Relaxed structures: Rb2LaOsO6

Films of Rb2LaOsO6 with (110) faces were cut to different thicknesses. Each has the bulk's composition, and bare surfaces. Indices refer to the conventional cell of the ordered crystal (Fm-3m). The in-plane lattice was held at the bulk's, and all atoms relaxed.

The (110) surface of Rb2LaOsO6 (Fm-3m), 6.0 Å film, relaxed in r2SCAN:
20
Lattice="6.0585 0 0 0 8.568 0 0 0 18.675" pbc="T T F"
O 1.63 0 6.777
O 4.428 0 6.777
Os 3.029 0 7.831
Rb 0 2.013 7.833
Rb 0 6.555 7.833
O 3.029 1.929 7.881
O 3.029 6.639 7.881
La 3.029 4.284 7.969
O 1.298 4.284 9.289
O 4.76 4.284 9.289
O 1.731 0 9.386
O 4.327 0 9.386
La 0 0 10.706
Rb 3.029 2.271 10.842
O 0 2.355 10.794
Os 0 4.284 10.844
O 0 6.213 10.794
Rb 3.029 6.297 10.842
O 1.399 4.284 11.898
O 4.66 4.284 11.898

The (110) surface of Rb2LaOsO6 (Fm-3m), 6.0 Å film, relaxed in PBEsol:
20
Lattice="6.0269 0 0 0 8.5233 0 0 0 18.675" pbc="T T F"
O 1.615 0 6.787
O 4.412 0 6.787
Os 3.013 0 7.853
O 3.013 1.93 7.899
Rb 0 1.988 7.853
Rb 0 6.535 7.853
O 3.013 6.593 7.899
La 3.013 4.262 7.956
O 1.291 4.262 9.276
O 4.735 4.262 9.276
O 1.722 0 9.399
O 4.305 0 9.399
La 0 0 10.719
O 0 2.331 10.776
Rb 3.013 2.273 10.822
Os 0 4.262 10.822
O 0 6.192 10.776
Rb 3.013 6.25 10.822
O 1.399 4.262 11.888
O 4.628 4.262 11.888

The (110) surface of Rb2LaOsO6 (Fm-3m), 9.0 Å film, relaxed in r2SCAN:
30
Lattice="6.0585 0 0 0 8.568 0 0 0 21.6884" pbc="T T F"
O 1.685 0 6.605
O 4.373 0 6.605
Os 3.029 0 7.747
Rb 0 1.926 7.772
O 3.029 1.93 7.809
Rb 0 6.642 7.772
O 3.029 6.638 7.809
La 3.029 4.284 8.046
O 1.719 0 9.185
O 4.339 0 9.185
O 1.357 4.284 9.433
O 4.701 4.284 9.433
La 0 0 10.844
Rb 3.029 2.044 10.844
O 0 2.449 10.844
Os 0 4.284 10.844
O 0 6.119 10.844
Rb 3.029 6.524 10.844
O 1.357 4.284 12.255
O 4.701 4.284 12.255
O 1.719 0 12.503
O 4.339 0 12.503
La 3.029 4.284 13.643
Os 3.029 0 13.942
Rb 0 1.926 13.917
O 3.029 1.93 13.88
Rb 0 6.642 13.917
O 3.029 6.638 13.88
O 1.685 0 15.083
O 4.373 0 15.083

The (110) surface of Rb2LaOsO6 (Fm-3m), 9.0 Å film, relaxed in PBEsol:
30
Lattice="6.0269 0 0 0 8.5233 0 0 0 21.6884" pbc="T T F"
O 1.666 0 6.612
O 4.36 0 6.612
Os 3.013 0 7.76
Rb 0 1.892 7.79
O 3.013 1.938 7.821
Rb 0 6.631 7.79
O 3.013 6.585 7.821
La 3.013 4.262 8.052
O 1.707 0 9.194
O 4.319 0 9.194
O 1.356 4.262 9.461
O 4.67 4.262 9.461
La 0 0 10.844
Rb 3.013 2.02 10.844
O 0 2.407 10.844
Os 0 4.262 10.844
O 0 6.116 10.844
Rb 3.013 6.504 10.844
O 1.356 4.262 12.227
O 4.67 4.262 12.227
O 1.707 0 12.495
O 4.319 0 12.495
La 3.013 4.262 13.636
Os 3.013 0 13.928
Rb 0 1.892 13.898
O 3.013 1.938 13.867
Rb 0 6.631 13.898
O 3.013 6.585 13.867
O 1.666 0 15.077
O 4.36 0 15.077

The (110) surface of Rb2LaOsO6 (Fm-3m), 12.1 Å film, relaxed in r2SCAN:
40
Lattice="6.0585 0 0 0 8.568 0 0 0 24.7018" pbc="T T F"
O 1.684 0 6.633
O 4.374 0 6.633
Os 3.029 0 7.774
Rb 0 1.928 7.795
O 3.029 1.932 7.823
Rb 0 6.64 7.795
O 3.029 6.636 7.823
La 3.029 4.284 8.004
O 1.726 0 9.214
O 4.332 0 9.214
O 1.349 4.284 9.392
O 4.71 4.284 9.392
Rb 3.029 2.087 10.845
O 0 2.418 10.769
Os 0 4.284 10.815
O 0 6.15 10.769
Rb 3.029 6.481 10.845
La 0 0 10.854
O 1.354 4.284 12.111
O 4.705 4.284 12.111
O 1.676 0 12.591
O 4.383 0 12.591
La 3.029 4.284 13.847
Os 3.029 0 13.887
O 3.029 1.866 13.933
Rb 0 2.197 13.856
Rb 0 6.371 13.856
O 3.029 6.702 13.933
O 1.681 0 15.309
O 4.378 0 15.309
O 1.303 4.284 15.487
O 4.756 4.284 15.487
La 0 0 16.698
O 0 2.352 16.879
Rb 3.029 2.356 16.907
Os 0 4.284 16.928
O 0 6.216 16.879
Rb 3.029 6.212 16.907
O 1.345 4.284 18.069
O 4.714 4.284 18.069

The (110) surface of Rb2LaOsO6 (Fm-3m), 12.1 Å film, relaxed in PBEsol:
40
Lattice="6.0269 0 0 0 8.5233 0 0 0 24.7018" pbc="T T F"
O 1.665 0 6.655
O 4.361 0 6.655
Os 3.013 0 7.802
Rb 0 1.901 7.829
Rb 0 6.622 7.829
O 3.013 1.934 7.852
O 3.013 6.589 7.852
La 3.013 4.262 8.014
O 1.713 0 9.241
O 4.314 0 9.241
O 1.341 4.262 9.401
O 4.686 4.262 9.401
O 0 2.389 10.782
Os 0 4.262 10.818
O 0 6.134 10.782
La 0 0 10.871
Rb 3.013 2.073 10.851
Rb 3.013 6.451 10.851
O 1.354 4.262 12.109
O 4.673 4.262 12.109
O 1.66 0 12.593
O 4.367 0 12.593
La 3.013 4.262 13.831
Os 3.013 0 13.884
O 3.013 1.873 13.92
Rb 0 2.189 13.851
Rb 0 6.334 13.851
O 3.013 6.651 13.92
O 1.672 0 15.301
O 4.355 0 15.301
O 1.301 4.262 15.461
O 4.726 4.262 15.461
La 0 0 16.688
O 0 2.328 16.85
O 0 6.196 16.85
Rb 3.013 2.36 16.873
Os 0 4.262 16.9
Rb 3.013 6.163 16.873
O 1.348 4.262 18.047
O 4.679 4.262 18.047
